Relaxed structures: AgCl

In AgCl, a fraction x of the Cl atoms was replaced by Br. Every composition used one cell of 8 atoms with 4 of these sites, and the atoms and the lattice relaxed.

AgCl (Fm-3m), relaxed in vdW-DF-cx (SIESTA):
{"group": "Fm-3m", "cell": {"a": 5.512}, "sites": [["Ag", "4a", 0, 0, 0], ["Cl", "4b", 0, 0, 0.5]]}

Ag2BrCl (P4/mmm), relaxed in vdW-DF-cx (SIESTA):
{"group": "P4/mmm", "cell": {"a": 3.991, "c": 5.624}, "sites": [["Ag", "1a", 0, 0, 0], ["Ag", "1d", 0.5, 0.5, 0.5], ["Br", "1b", 0, 0, 0.5], ["Cl", "1c", 0.5, 0.5, 0]]}

AgBr (Fm-3m), relaxed in vdW-DF-cx (SIESTA):
{"group": "Fm-3m", "cell": {"a": 5.747}, "sites": [["Ag", "4a", 0, 0, 0], ["Br", "4b", 0, 0, 0.5]]}
